Relaxed structures: Al2BAs3

Shear strain was applied to Al2BAs3 between [1-100] and [0001]. The strain is the decrease of the right angle between them, in hundredths of a radian. Indices refer to the conventional cell of the ordered crystal (P3m1). On the cubic axes of the simpler crystal in which B and Al aren't told apart, [0001] is of the type <111> and [1-100] is of the type <211>. Only the atoms relaxed in the strained cells.

Al2BAs3 (P3m1), relaxed in PBEsol (GPAW):
{"group": "P3m1", "cell": {"a": 3.802, "c": 9.508}, "sites": [["Al", "1b", "1/3", "2/3", 0.9899], ["Al", "1c", "2/3", "1/3", 0.3459], ["As", "1a", 0, 0, 0.8904], ["As", "1b", "1/3", "2/3", 0.2463], ["As", "1c", "2/3", "1/3", 0.6053], ["B", "1a", 0, 0, 0.6723]]}

Al2BAs3 (P3m1), relaxed in PBEsol+D3(BJ) (VASP):
{"group": "P3m1", "cell": {"a": 3.766, "c": 9.44}, "sites": [["Al", "1b", "1/3", "2/3", 0.9904], ["Al", "1c", "2/3", "1/3", 0.3463], ["As", "1a", 0, 0, 0.8903], ["As", "1b", "1/3", "2/3", 0.2461], ["As", "1c", "2/3", "1/3", 0.6051], ["B", "1a", 0, 0, 0.6718]]}

Al2BAs3 (P3m1), +1.2% shear strain between [1-100] and [0001], relaxed in PBEsol (GPAW):
{"group": "Cm", "cell": {"a": 6.585, "b": 3.802, "c": 9.508, "beta": 90.69}, "sites": [["Al", "2a", 0.0026, 0, 0.9899], ["Al", "2a", 0.166, 0.5, 0.3459], ["As", "2a", 0.1657, 0.5, 0.6053], ["As", "2a", 0.3348, 0, 0.8904], ["As", "2a", 0.4981, 0.5, 0.2463], ["B", "2a", 0.3327, 0, 0.6723]]}

Al2BAs3 (P3m1), +1.2% shear strain between [1-100] and [0001], relaxed in PBEsol+D3(BJ) (VASP):
{"group": "Cm", "cell": {"a": 6.524, "b": 3.766, "c": 9.44, "beta": 90.69}, "sites": [["Al", "2a", 0.003, 0, 0.9904], ["Al", "2a", 0.1657, 0.5, 0.3463], ["As", "2a", 0.1656, 0.5, 0.6051], ["As", "2a", 0.3351, 0, 0.8903], ["As", "2a", 0.4978, 0.5, 0.2461], ["B", "2a", 0.3327, 0, 0.6718]]}

Al2BAs3 (P3m1), +2.4% shear strain between [1-100] and [0001], relaxed in PBEsol (GPAW):
{"group": "Cm", "cell": {"a": 6.585, "b": 3.802, "c": 9.509, "beta": 91.38}, "sites": [["Al", "2a", 0.0052, 0, 0.9899], ["Al", "2a", 0.1653, 0.5, 0.3459], ["As", "2a", 0.1648, 0.5, 0.6053], ["As", "2a", 0.3363, 0, 0.8904], ["As", "2a", 0.4962, 0.5, 0.2462], ["B", "2a", 0.3321, 0, 0.6723]]}

Al2BAs3 (P3m1), +2.4% shear strain between [1-100] and [0001], relaxed in PBEsol+D3(BJ) (VASP):
{"group": "Cm", "cell": {"a": 6.524, "b": 3.766, "c": 9.441, "beta": 91.38}, "sites": [["Al", "2a", 0.006, 0, 0.9905], ["Al", "2a", 0.1648, 0.5, 0.3463], ["As", "2a", 0.1646, 0.5, 0.6051], ["As", "2a", 0.337, 0, 0.8903], ["As", "2a", 0.4955, 0.5, 0.246], ["B", "2a", 0.3321, 0, 0.6718]]}

Al2BAs3 (P3m1), +3.6% shear strain between [1-100] and [0001], relaxed in PBEsol (GPAW):
{"group": "Cm", "cell": {"a": 6.586, "b": 3.802, "c": 9.51, "beta": 92.06}, "sites": [["Al", "2a", 0.0079, 0, 0.99], ["Al", "2a", 0.1646, 0.5, 0.3458], ["As", "2a", 0.1638, 0.5, 0.6053], ["As", "2a", 0.3378, 0, 0.8904], ["As", "2a", 0.4943, 0.5, 0.2461], ["B", "2a", 0.3315, 0, 0.6723]]}

Al2BAs3 (P3m1), +3.6% shear strain between [1-100] and [0001], relaxed in PBEsol+D3(BJ) (VASP):
{"group": "Cm", "cell": {"a": 6.525, "b": 3.766, "c": 9.442, "beta": 92.06}, "sites": [["Al", "2a", 0.0091, 0, 0.9907], ["Al", "2a", 0.1637, 0.5, 0.3463], ["As", "2a", 0.1636, 0.5, 0.6051], ["As", "2a", 0.3388, 0, 0.8904], ["As", "2a", 0.4931, 0.5, 0.2459], ["B", "2a", 0.3316, 0, 0.6718]]}
